Crystal record: LiNiSn2 (P-3m1)

This crystal was built from LiCuSn2 (P-3m1; itself made from SnCu by substitution) by replacing Cu by Ni.

How was it computed?
VASP relaxed the cell in PBE, with PBE PAW potentials (Li_sv, Ni, Sn_d), a 520 eV cutoff, Gaussian smearing of 0.1 eV. A copy was also relaxed with the machine-learned potential MACE-MPA-0.

Computing times, on virtual CPUs of a shared server
Method | k-points | One run
PBE (VASP) | 11×11×7 | 1.9 min on 1 CPU
LAK (VASP) | 11×11×7 | 5 min on 4 CPUs
MACE-MPA-0 | n/a | under 1 s on 1 CPU
One run is the wall time to compute the 4-atom cell from scratch, at fixed geometry with those k-points, plus any analysis of its bands, orbitals and charges, which differs between methods.

The density of states is a broadened average over interpolated bands, and can be 20% or more from the value at the Fermi level itself. The properties listed below are for a state with no moment on Ni. The Fermi velocity is from interpolated bands, which at times puts it 10 to 20% too low.

Where are the atoms?
{"space_group": "P-3m1 (No. 164)", "abc_angstrom": [4.142, 4.142, 5.446], "angles": [90, 90, 120], "sites": [["Li", "1a", 0, 0, 0], ["Ni", "1b", 0, 0, 0.5], ["Sn", "2d", 0.3333, 0.6667, 0.3047]]}

What does the calculation predict?
Property | Method and value
Formation energy (eV/atom) | PBE gives −0.236, MACE-MPA-0 gives −0.242
Volume per atom (Å³) | PBE gives 20.23, MACE-MPA-0 gives 20.47
Bulk modulus (GPa) | MACE-MPA-0 gives 37
Density of states at E_F (states/eV per atom) | PBE gives 0.46
Highest phonon at Γ (cm⁻¹) | PBE gives 340, MACE-MPA-0 gives 334
Mean Fermi velocity (10⁵ m/s) | PBE gives 7.1

It has no band gap in PBE, and the states at the Fermi level are mainly Ni d and Sn p.

What is known of its stability?
At 0 K, PBE finds no imaginary vibration at the zone centre.